Relaxed structures: Lu2C3N6

In Lu2C3N6, one N atom in 24 was replaced by P or S. All runs used one cell of 44 atoms, in which the atoms and the lattice relaxed.

Lu2C3N6 (R32), relaxed in HSE12:
{"group": "R32", "cell": {"a": 6.274, "c": 14.853}, "sites": [["C", "9d", 0, 0.2847, 0], ["Lu", "6c", 0, 0, 0.1737], ["N", "18f", 0.0071, 0.4306, 0.5918]]}

P substituting for N in Lu2C3N6 (R32), 1 in 24, relaxed in HSE06:
44
Lattice="-6.343 3.6788 -5.0452 0.0247 7.2138 4.9115 6.262 3.6606 -4.9576" pbc="T T T"
Lu -0.146 7.264 -7.496
P 2.451 6.731 -6.624
N -0.737 5.459 -6.22
N -1.392 8.639 -6.15
C -1.06 5.227 -5.072
C -0.898 12.961 -5.122
C -4.621 3.882 -5.048
C 5.29 5.199 -4.955
C 2.649 7.084 -5.005
C -1.403 9.124 -5.028
C 2.124 10.598 -5.022
C 1.701 3.7 -4.938
N -4.711 4.445 -3.973
N -0.442 12.707 -4.021
N 4.854 4.849 -3.871
N -1.369 4.963 -3.926
N 2.869 7.318 -3.854
N -3.642 7.419 -3.927
N -1.453 9.61 -3.915
N 1.758 10.268 -3.908
N 1.672 4.202 -3.828
Lu -3.135 5.562 -2.698
Lu -0.042 10.888 -2.644
Lu 3.117 5.417 -2.516
Lu -0.112 3.711 -2.366
Lu -3.222 9.141 -2.414
Lu 3.135 9.124 -2.387
N -1.303 5.285 -1.211
N -3.761 7.235 -1.186
N -1.35 9.576 -1.172
N 5.01 9.583 -1.173
N -4.563 10.533 -1.219
N -0.513 1.846 -1.08
N 1.78 4.15 -1.098
N 2.64 7.243 -1.143
N 1.711 10.407 -1.136
C -1.349 5.687 -0.065
C -0.924 9.342 -0.053
C 2.225 3.925 0.014
C 2.226 7.017 -0.016
N -1.43 6.086 1.084
N 1.835 6.75 1.104
N -0.472 9.147 1.06
Lu 0 7.316 2.344

P substituting for N in Lu2C3N6 (R32), 1 in 24, relaxed in PBEsol:
44
Lattice="-6.2473 3.6306 -5.0386 0.017 7.1219 4.916 6.1769 3.6096 -4.9651" pbc="T T T"
Lu -0.134 7.17 -7.495
P 2.445 6.594 -6.642
N -0.712 5.4 -6.218
N -1.363 8.529 -6.16
C -1.042 5.158 -5.064
C -0.89 12.8 -5.113
C -4.55 3.82 -5.034
C 5.224 5.127 -4.961
C 2.626 6.971 -5.025
C -1.382 9.015 -5.028
C 2.089 10.458 -5.026
C 1.676 3.652 -4.943
N -0.437 12.545 -4.001
N -4.638 4.385 -3.948
N 4.781 4.775 -3.87
N -1.356 4.888 -3.911
N 2.831 7.229 -3.859
N -3.565 7.307 -3.92
N -1.437 9.501 -3.905
N 1.72 10.133 -3.901
N 1.645 4.16 -3.825
Lu -3.089 5.481 -2.676
Lu -0.045 10.754 -2.631
Lu 3.072 5.359 -2.524
Lu -0.107 3.662 -2.369
Lu -3.175 9.016 -2.419
Lu 3.082 9.001 -2.403
N -1.283 5.21 -1.212
N -3.706 7.143 -1.192
N -1.339 9.46 -1.177
N 4.924 9.471 -1.181
N -4.498 10.377 -1.209
N -0.485 1.827 -1.085
N 1.754 4.105 -1.113
N 2.606 7.154 -1.15
N 1.681 10.261 -1.144
C -1.334 5.619 -0.059
C 2.204 3.872 0.006
C 2.189 6.92 -0.016
C -0.911 9.224 -0.049
N -1.419 6.023 1.098
N 1.797 6.65 1.113
N -0.459 9.026 1.074
Lu -0.003 7.222 2.359

P substituting for N in Lu2C3N6 (R32), 1 in 24, relaxed in r2SCAN:
44
Lattice="-6.2864 3.6522 -5.0556 0.0199 7.1516 4.9202 6.2044 3.6278 -4.9704" pbc="T T T"
Lu -0.146 7.207 -7.519
P 2.44 6.645 -6.639
N -0.76 5.423 -6.241
N -1.362 8.59 -6.173
C -4.571 3.861 -5.053
C -1.073 5.188 -5.086
C -0.889 12.842 -5.136
C 5.234 5.154 -4.968
C 2.629 7.008 -5.024
C -1.383 9.066 -5.044
C 2.084 10.51 -5.036
C 1.687 3.67 -4.948
N -4.671 4.424 -3.975
N -0.432 12.596 -4.031
N 4.798 4.796 -3.882
N -1.37 4.918 -3.935
N 2.843 7.253 -3.866
N -3.598 7.351 -3.938
N -1.444 9.542 -3.923
N 1.731 10.18 -3.914
N 1.653 4.173 -3.835
Lu -3.112 5.517 -2.692
Lu -0.047 10.799 -2.64
Lu 3.086 5.375 -2.52
Lu -0.113 3.683 -2.376
Lu 3.101 9.041 -2.404
Lu -3.197 9.064 -2.427
N -1.279 5.264 -1.223
N -3.755 7.18 -1.195
N 2.599 7.184 -1.15
N -1.34 9.478 -1.18
N 4.963 9.487 -1.182
N -4.511 10.453 -1.221
N -0.509 1.839 -1.081
N 1.769 4.101 -1.108
N 1.696 10.316 -1.141
C -1.329 5.655 -0.069
C -0.921 9.25 -0.053
C 2.213 3.879 0.008
C 2.191 6.958 -0.018
N -1.416 6.041 1.087
N 1.81 6.691 1.109
N -0.474 9.063 1.067
Lu -0.002 7.254 2.36

P substituting for N in Lu2C3N6 (R32), 1 in 24, relaxed in HSE12:
44
Lattice="-6.3384 3.677 -5.0371 0.0236 7.2106 4.9053 6.2566 3.6571 -4.9499" pbc="T T T"
Lu -0.145 7.259 -7.482
P 2.453 6.724 -6.616
N -0.737 5.454 -6.209
N -1.394 8.633 -6.137
C -1.06 5.222 -5.064
C -0.897 12.955 -5.112
C -4.619 3.882 -5.041
C 2.653 7.078 -4.998
C -1.406 9.119 -5.019
C 2.119 10.588 -5.013
C 1.697 3.699 -4.93
C 5.286 5.193 -4.946
N -4.709 4.445 -3.97
N -0.44 12.702 -4.015
N 4.85 4.842 -3.865
N -1.369 4.958 -3.921
N 2.873 7.313 -3.851
N -3.639 7.416 -3.921
N -1.456 9.606 -3.909
N 1.753 10.257 -3.902
N 1.668 4.202 -3.824
Lu -3.133 5.559 -2.694
Lu -0.044 10.882 -2.639
Lu 3.114 5.411 -2.511
Lu -0.114 3.709 -2.361
Lu -3.222 9.136 -2.408
Lu 3.131 9.119 -2.38
N -1.303 5.285 -1.207
N -3.76 7.23 -1.181
N -1.35 9.573 -1.167
N 5.005 9.579 -1.167
N -4.562 10.529 -1.215
N -0.512 1.843 -1.076
N 1.778 4.148 -1.094
N 2.636 7.237 -1.14
N 1.707 10.401 -1.13
C -1.351 5.687 -0.065
C -0.923 9.339 -0.052
C 2.223 3.924 0.015
C 2.222 7.009 -0.017
N -1.432 6.086 1.081
N 1.832 6.743 1.1
N -0.471 9.144 1.058
Lu -0.002 7.313 2.341

S substituting for N in Lu2C3N6 (R32), 1 in 24, spin-polarized, relaxed in PBEsol:
44
Lattice="-6.2535 3.5506 -5.0006 0.0457 7.122 4.9566 6.2196 3.5849 -4.9337" pbc="T T T"
Lu -0.103 7.075 -7.445
S 2.403 6.492 -6.457
N -0.676 5.317 -6.136
N -1.282 8.462 -6.104
C -4.553 3.72 -5.004
C -1.042 5.069 -4.992
C -3.969 7.357 -4.968
C 2.657 7.396 -5.008
C -1.323 8.932 -4.966
C -0.861 12.701 -5.007
C 1.702 3.638 -4.922
C 5.257 5.093 -4.942
C 2.125 10.398 -4.935
N -4.65 4.279 -3.916
N -0.427 12.458 -3.885
N 1.691 4.179 -3.818
N 4.82 4.749 -3.847
N -1.385 4.785 -3.85
N -3.509 7.156 -3.849
N 2.875 7.213 -3.809
N -1.399 9.406 -3.838
N 1.757 10.14 -3.795
Lu -3.112 5.326 -2.548
Lu 3.122 5.352 -2.505
Lu -0.031 10.666 -2.535
Lu -0.013 3.632 -2.354
Lu -3.145 8.9 -2.365
Lu 3.133 8.978 -2.343
N -1.224 5.115 -1.17
N -0.5 1.807 -1.102
N 1.847 4.046 -1.091
N -3.717 7.059 -1.145
N 2.639 7.128 -1.108
N -1.321 9.362 -1.105
N 4.976 9.439 -1.121
N 1.717 10.216 -1.065
N -4.463 10.281 -1.142
C -1.284 5.559 -0.027
C 2.216 6.876 0.019
C -0.861 9.161 0.017
N -1.385 5.993 1.115
N 1.818 6.588 1.142
N -0.375 8.998 1.13
Lu 0.035 7.184 2.398

S substituting for N in Lu2C3N6 (R32), 1 in 24, spin-polarized, relaxed in r2SCAN:
44
Lattice="-6.2824 3.5835 -5.0271 0.0432 7.1518 4.9607 6.2362 3.6076 -4.9522" pbc="T T T"
Lu -0.113 7.128 -7.491
S 2.393 6.583 -6.471
N -0.711 5.356 -6.177
N -1.28 8.53 -6.134
C -0.866 12.758 -5.052
C -4.565 3.765 -5.035
C -1.059 5.112 -5.033
C 5.257 5.127 -4.963
C -4.006 7.408 -5.001
C 2.62 7.45 -4.985
C -1.319 8.99 -4.998
C 2.122 10.478 -4.968
C 1.711 3.651 -4.937
N -4.667 4.321 -3.954
N -1.385 4.829 -3.892
N 4.833 4.78 -3.87
N -3.542 7.223 -3.887
N -1.397 9.452 -3.872
N -0.432 12.524 -3.935
N 1.695 4.177 -3.833
N 2.857 7.226 -3.802
N 1.778 10.221 -3.826
Lu -3.125 5.387 -2.603
Lu -0.031 10.726 -2.565
Lu 3.128 5.368 -2.511
Lu -0.032 3.65 -2.369
Lu -3.163 8.962 -2.387
Lu 3.14 9.018 -2.362
N -1.242 5.165 -1.191
N -3.756 7.103 -1.163
N -4.478 10.361 -1.165
N -0.527 1.818 -1.102
N 1.84 4.051 -1.093
N 2.638 7.161 -1.105
N -1.321 9.398 -1.122
N 5.004 9.457 -1.137
N 1.724 10.276 -1.078
C -1.289 5.589 -0.046
C 2.221 6.92 0.019
C -0.88 9.195 0
N -1.381 6.004 1.098
N 1.831 6.638 1.141
N -0.41 9.035 1.115
Lu 0.028 7.216 2.392
